Computed properties of Ta4TiWMo10 (Cmmm)

Ta4TiWMo10 was modelled from Ta2NbMo5 (I4/mmm) by replacing Nb by Ti, then replacing 50% of the Ti by W in an ordered pattern.

Method
We optimised the atoms and lattice with plane-wave r2SCAN in our DFT code, keeping the symmetry. For comparison we relaxed it with the hybrid HSE06 (our DFT code), PBEsol (our DFT code) and the machine-learned potential PET-OMat-S.

Computing times, on virtual CPUs of a shared AMD EPYC server
Method | k-points | One run
r2SCAN (our DFT code) | 5×5×5 | 96 s on 1 CPU
r2SCAN (VASP) | 5×5×5 | not given
PBEsol (our DFT code) | 5×5×5 | 57 s on 1 CPU
r2SCAN+D3(BJ)-ATM+SOC (our DFT code) | 5×5×5 | 2.2 min on 12 CPUs
TM (VASP) | 5×5×5 | not given
HSE06 (our DFT code) | 5×5×5 | 88 s on 8 CPUs
PET-OMat-S | n/a | under 1 s on 1 CPU
One run is the wall time to compute the 16-atom cell from scratch, at fixed geometry with those k-points, plus any analysis of its bands, orbitals and charges, which differs between methods.

HSE06 tends to make a metal's bands too wide and its moments too large, so a GGA is often nearer to measurement. The density of states is a broadened average over interpolated bands, and can be 20% or more from the value at the Fermi level itself.

Structure
data_Ta4TiWMo10
_symmetry_space_group_name_H-M 'Cmmm'
_symmetry_Int_Tables_number 65
_cell_length_a 6.361
_cell_length_b 12.751
_cell_length_c 6.37
_cell_angle_alpha 90
_cell_angle_beta 90
_cell_angle_gamma 90
loop_
_atom_site_label
_atom_site_fract_x
_atom_site_fract_y
_atom_site_fract_z
W1 0 0 0
Ti1 0 0.5 0.5
Mo1 0 0.5 0
Mo2 0 0 0.5
Mo3 0.249 0.1225 0.2491
Ta1 0 0.2488 0
Ta2 0 0.2513 0.5

Properties
Property | r2SCAN | HSE06 | PBEsol | PET-OMat-S
Formation energy (eV/atom) | −0.149 | −0.150 | −0.148 | −0.136
Volume per atom (Å³) | 16.15 | 15.98 | 15.83 | 16.33
Bulk modulus (GPa) | n/a | n/a | 255 | 229
Density of states within 0.4 eV of E_F (states/eV per atom) | 0.58 | 0.49 | 0.59 | n/a
Shear modulus (GPa) | n/a | n/a | 106 | 78
Debye temperature from elasticity (K) | n/a | n/a | 386 | 334

It has no band gap in r2SCAN. It has none in HSE06 either.

Stability
At 0 K, PBEsol finds no imaginary vibration at the zone centre. Its r2SCAN energy of mixing from Ta2TiMo5 and Ta2WMo5 in the I4/mmm structure is −6 meV/atom.